Magnetic moments of Cs2VP2 (Ibam)

The starting structure is that of Cs2SiP2 (Ibam), with Si replaced by V.

VASP relaxed the atoms and the lattice in PBE, with PBE PAW potentials (P, V_pv, Cs_sv), a 520 eV cutoff, Gaussian smearing of 0.1 eV and 5×5×5 k-points along the computed cell's own vectors. The spins are collinear and spin–orbit coupling is left out, so no moment has an orbital part. An atom's moment is the part within a sphere round it, so the atoms' moments needn't add up to the cell's. In a test, such moments on V to Ni lay typically 0.2 to 0.4 μB from measured ordered moments. In a test, a search of spin orders like the one below ended with antiparallel spins for three in four known antiferromagnets, and with parallel ones for seven in eight ferromagnets.

Computing times, on virtual CPUs of a shared Intel Xeon server
Method | k-points | Work | Runs | Total CPU time
PBE (VASP) | 5×5×5 | 1 cell of 10 atoms, relaxed | 7 | 14 h
A total includes any relaxation, mostly from another method's geometry, and further runs for band edges, spin states, other properties or references, whose cells and meshes can differ.

The PBE formation energy is against the pure elements, each relaxed by the same method, and has no fitted corrections. In a test on known compounds, such values lay typically 0.05 eV per atom from measured enthalpies, and over 0.18 in one case of ten. It doesn't show whether the crystal is stable against other compounds.

The crystal is orthorhombic (Ibam). Its 10-atom cell in fractional coordinates:
a, b, c = 8.714, 8.714, 8.714 Å; α, β, γ = 126.19°, 70.24°, 138.39°
P 0.5865 0.1567 0.7432
P 0.9135 0.6567 0.5702
P 0.0865 0.3433 0.4298
P 0.4135 0.8433 0.2568
V 0.75 0.25 0.5
V 0.25 0.75 0.5
Cs 0.1528 0.8401 0.9929
Cs 0.8472 0.1599 0.0071
Cs 0.3472 0.3401 0.6873
Cs 0.6528 0.6599 0.3127

Spin moments in μB, in the same order of atoms:
PBE: −0.08 −0.08 −0.08 −0.08 1.09 1.09 0.00 0.00 0.00 0.00

Net spin moment of the 10-atom cell: PBE gives 2.00 μB
Formation energy: PBE gives −0.506 eV/atom
Volume: PBE gives 34.80 Å³ per atom

In PBE the state given has parallel spins, and no gap or one of under 0.1 eV. Its spins started with sizes of 2.5 μB on V. The crystal was first relaxed from a start with parallel spins, and two other patterns of signs were then tried at that geometry. The first state is the one given. The nearest other had antiparallel spins that cancel, and lay within 1 meV per atom of V of it, above or below. So small a difference leaves the true order open. The relaxation kept the symmetry of the atoms and their starting spins. Any distortions of under 0.02 Å were then averaged out.